Crystal record: Mn2Ni2PdCu (I4mm)

Mn2Ni2PdCu was built from Mn2Pd3Cu (P4/mmm) by replacing 66.7% of the Pd by Ni in an ordered pattern, then rearranging the Ni and Pd atoms into a pattern of space group I4mm.

r2SCAN: meta-GGA DFT (VASP), gave the structure
PBEsol: plane-wave DFT (VASP), relaxed for itself
PET-OMat-S: machine-learned potential, relaxed for itself

Computing times, on virtual CPUs of a shared Intel Xeon server
Method | k-points | One run
r2SCAN (VASP) | 8×8×8 | not given
r2SCAN (GPAW) | 8×8×8 | 3 h on 8 CPUs
PBEsol (VASP) | 8×8×8 | not given
v2-sregTM (VASP) | 8×8×8 | not given
PET-OMat-S | n/a | under 1 s on 1 CPU
One run is the wall time to compute the 12-atom cell from scratch, at fixed geometry with those k-points, plus any analysis of its bands, orbitals and charges, which differs between methods.

The formation energy's elemental references include antiferromagnetic fcc Mn. The density of states is a broadened average over interpolated bands, and can be 20% or more from the value at the Fermi level itself. The spins were started parallel, and another order may lie lower. The k-mesh alone can make changes of about 3% in the density of states, so its trend here is hardly resolved.

The crystal is tetragonal (I4mm). Its primitive cell in extended XYZ format, in Å:
12
Lattice="-2.9791 2.9791 0 -2.9791 -2.9791 0 2.9791 0 8.6456" pbc="T T T"
Mn 0 0 1.592
Mn -2.979 0 1.592
Mn 0 0 7.135
Mn -2.979 0 7.135
Cu 0 0 4.243
Cu -2.979 0 4.243
Ni -1.49 -1.49 0.034
Ni -1.49 -1.49 2.926
Ni -1.49 1.49 2.979
Ni -1.49 1.49 5.659
Pd -1.49 1.49 0.048
Pd -1.49 -1.49 5.643

Property | Method and value
Formation energy (eV/atom) | r2SCAN gives −0.219, PBEsol gives 0.003, PET-OMat-S gives −0.060
Spin moment per atom (μB) | r2SCAN gives 1.58, PBEsol gives 1.45
Volume per atom (Å³) | r2SCAN gives 12.79, PBEsol gives 12.30, PET-OMat-S gives 12.84
Density of states within 0.4 eV of E_F (states/eV per atom) | r2SCAN gives 0.39, PBEsol gives 0.61

It has no band gap in r2SCAN.

At 0 K, PET-OMat-S finds almost no stiffness against one strain. In r2SCAN another ordering, of space group P4/mmm, lies 14 meV/atom lower.